Relaxed structures: GeSi7

In GeSi7, every Ge atom was replaced by C or Sn. Each began in the structure of GeSi7, and the atoms and the lattice relaxed within its symmetry.

CSi7 (P-4m2), relaxed in PBE (VASP):
{"group": "P-4m2", "cell": {"a": 3.67, "c": 10.461}, "sites": [["C", "1d", 0, 0, 0.5], ["Si", "1a", 0, 0, 0], ["Si", "2f", 0.5, 0.5, 0.2702], ["Si", "2g", 0, 0.5, 0.1355], ["Si", "2g", 0, 0.5, 0.5941]]}

SnSi7 (P-4m2), relaxed in PBE (VASP):
{"group": "P-4m2", "cell": {"a": 3.964, "c": 11.253}, "sites": [["Si", "1a", 0, 0, 0], ["Si", "2f", 0.5, 0.5, 0.2384], ["Si", "2g", 0, 0.5, 0.1191], ["Si", "2g", 0, 0.5, 0.6443], ["Sn", "1d", 0, 0, 0.5]]}

SnSi7 (P-4m2), held on the lattice of GeSi7, relaxed in PBE (VASP):
{"group": "P-4m2", "cell": {"a": 3.892, "c": 10.98}, "sites": [["Si", "1a", 0, 0, 0], ["Si", "2f", 0.5, 0.5, 0.2382], ["Si", "2g", 0, 0.5, 0.119], ["Si", "2g", 0, 0.5, 0.6448], ["Sn", "1d", 0, 0, 0.5]]}
